Crystal record: CsRbK2Ca4As4 (I4mm)

CsRbK2Ca4As4 was built from RbKCa2Sb2 (P4mm) by replacing 50% of the Rb by Cs in an ordered pattern, then replacing Sb by As.

Method
We optimised the atoms and lattice with plane-wave HSE06 in VASP, keeping the symmetry. We then ran TASK (VASP) on the result. For comparison we relaxed it with r2SCAN (VASP) and the machine-learned potential SevenNet-l3i5.

Computing times, on virtual CPUs of a shared Intel Xeon server
Method | k-points | One run
HSE06 (VASP) | 2×2×2 | 4.7 min on 6 CPUs
r2SCAN (VASP) | 4×4×4 | 4.7 min on 2 CPUs
TASK (VASP) | 4×4×4 | 25 min on 2 CPUs
SCAN0 (VASP) | 2×2×2 | 3.9 min on 4 CPUs
SevenNet-l3i5 | n/a | under 1 s on 1 CPU
One run is the wall time to compute the 12-atom cell from scratch, at fixed geometry with those k-points, plus any analysis of its bands, orbitals and charges, which differs between methods. Semilocal runs correct the energies, forces and stresses of HSE06 (VASP) for a coarse k-mesh, and a single run's time leaves them out.

TASK is a meta-GGA for band gaps, whose exchange depends strongly on the kinetic energy density, with LDA correlation. The HSE06 k-mesh is coarse, which can put its gap about 0.05 eV off.

Structure
data_CsRbK2Ca4As4
_symmetry_space_group_name_H-M 'I4mm'
_symmetry_Int_Tables_number 107
_cell_length_a 7.285
_cell_length_b 7.285
_cell_length_c 15.852
_cell_angle_alpha 90
_cell_angle_beta 90
_cell_angle_gamma 90
loop_
_atom_site_label
_atom_site_fract_x
_atom_site_fract_y
_atom_site_fract_z
K1 0 0.5 0.1301
Ca1 0.2504 0.2504 0.317
Cs1 0 0 0.0057
Rb1 0 0 0.503
As1 0 0 0.2271
As2 0 0 0.7222
As3 0 0.5 0.411

Properties
Band gap (eV): HSE06 gives 1.93, r2SCAN gives 1.74, TASK gives 3.22
Formation energy (eV/atom): HSE06 gives −0.945, r2SCAN gives −1.039, SevenNet-l3i5 gives −0.851
Volume per atom (Å³): HSE06 gives 35.05, r2SCAN gives 34.92, SevenNet-l3i5 gives 35.41
Bulk modulus (GPa): SevenNet-l3i5 gives 18
Harmonic-mean electron mass (m_e): r2SCAN gives 0.264
Harmonic-mean hole mass (m_e): r2SCAN gives 1.02

In HSE06 the gap is indirect; the valence edge is mainly As p.

Stability
At 0 K, SevenNet-l3i5 finds no imaginary vibration in a supercell of 48 atoms.